Hexagonal La6IrTe2 from first principles

The starting structure is a calculated one from the Alexandria database (agm002244420).

Method
We optimised the atoms and lattice with plane-wave PBEsol in our DFT code, keeping the symmetry. For comparison we relaxed it with the hybrid HSE06 (our DFT code) and the machine-learned potential MACE-MPA-0.

Computing times, on virtual CPUs of a shared AMD EPYC server
Method | k-points | One run
PBEsol (our DFT code) | 4×4×7 | 33 s on 1 CPU
r2SCAN (our DFT code) | 4×4×7 | 44 s on 1 CPU
HSE06 (our DFT code) | 4×4×7 | 54 s on 6 CPUs
MACE-MPA-0 | n/a | under 1 s on 1 CPU
One run is the wall time to compute the 9-atom cell from scratch, at fixed geometry with those k-points, plus any analysis of its bands, orbitals and charges, which differs between methods.

HSE06 tends to make a metal's bands too wide and its moments too large, so a GGA is often nearer to measurement. The density of states is a broadened average over interpolated bands, and can be 20% or more from the value at the Fermi level itself.

Structure
Hexagonal, P-62m (No. 189), with a = 8.708 Å, c = 4.001 Å
Te 2d (1/3, 2/3, 1/2)
La 3f (0, 0.4130, 0), 3g (0, 0.7575, 1/2)
Ir 1a (0, 0, 0)

Properties
Formation energy (eV/atom): PBEsol gives −0.923, HSE06 gives −1.026, MACE-MPA-0 gives −0.913
Volume per atom (Å³): PBEsol gives 29.20, HSE06 gives 30.71, MACE-MPA-0 gives 30.32
Bulk modulus (GPa): PBEsol gives 57, HSE06 gives 52, MACE-MPA-0 gives 56
Density of states within 0.4 eV of E_F (states/eV per atom): PBEsol gives 0.97, HSE06 gives 0.78
Shear modulus (GPa): PBEsol gives 32, HSE06 gives 27, MACE-MPA-0 gives 23
Debye temperature from elasticity (K): PBEsol gives 214, HSE06 gives 200, MACE-MPA-0 gives 184

It has no band gap in PBEsol, and the states at the Fermi level are mainly La d. It has none in HSE06 either. Local-orbital vdW-DF2 in the program SIESTA disagrees on the volume per atom, giving 34.37 Å³. PBEsol in the program GPAW has no result, as it didn't converge within the allowed steps.

Stability
At 0 K, PBEsol finds no imaginary vibration at the zone centre.